Relaxed structures: PbSe

A uniaxial stress strained PbSe along [110]. Positive strain is tensile. The atoms and the rest of the lattice relaxed, so that the only stress is the imposed one.

PbSe (Fm-3m), -1.6% uniaxial strain along [110], relaxed in PBEsol (VASP):
{"group": "Immm", "cell": {"a": 4.247, "b": 4.359, "c": 6.106}, "sites": [["Pb", "2b", 0, 0.5, 0.5], ["Se", "2d", 0, 0.5, 0]]}

PbSe (Fm-3m), -0.8% uniaxial strain along [110], relaxed in PBEsol (VASP):
{"group": "Immm", "cell": {"a": 4.282, "b": 4.337, "c": 6.105}, "sites": [["Pb", "2b", 0, 0.5, 0.5], ["Se", "2d", 0, 0.5, 0]]}

PbSe (Fm-3m), +0.8% uniaxial strain along [110], relaxed in PBEsol (VASP):
{"group": "Immm", "cell": {"a": 4.295, "b": 4.351, "c": 6.102}, "sites": [["Pb", "2d", 0, 0.5, 0], ["Se", "2b", 0, 0.5, 0.5]]}

PbSe (Fm-3m), +1.6% uniaxial strain along [110], relaxed in PBEsol (VASP):
{"group": "Immm", "cell": {"a": 4.274, "b": 4.385, "c": 6.1}, "sites": [["Pb", "2d", 0, 0.5, 0], ["Se", "2b", 0, 0.5, 0.5]]}

PbSe (Fm-3m), +1.6% uniaxial strain along [110], other dimensions held, relaxed in PBEsol (VASP):
{"group": "Immm", "cell": {"a": 4.316, "b": 4.385, "c": 6.104}, "sites": [["Pb", "2d", 0, 0.5, 0], ["Se", "2b", 0, 0.5, 0.5]]}
